Relaxed structures: LaNi2P2

In LaNi2P2, every Ni atom was replaced by Fe or Pd. Each began in the structure of LaNi2P2, and the atoms and the lattice relaxed within its symmetry.

LaFe2P2 (I4/mmm), relaxed in PBE (VASP):
{"group": "I4/mmm", "cell": {"a": 3.817, "c": 10.917}, "sites": [["Fe", "4d", 0, 0.5, 0.25], ["La", "2a", 0, 0, 0], ["P", "4e", 0, 0, 0.3505]]}

LaPd2P2 (I4/mmm), relaxed in PBE (VASP):
{"group": "I4/mmm", "cell": {"a": 4.218, "c": 9.999}, "sites": [["La", "2a", 0, 0, 0], ["P", "4e", 0, 0, 0.3864], ["Pd", "4d", 0, 0.5, 0.25]]}

LaPd2P2 (I4/mmm), held on the lattice of LaNi2P2, relaxed in PBE (VASP):
{"group": "I4/mmm", "cell": {"a": 4.009, "c": 9.651}, "sites": [["La", "2a", 0, 0, 0], ["P", "4e", 0, 0, 0.3888], ["Pd", "4d", 0, 0.5, 0.25]]}
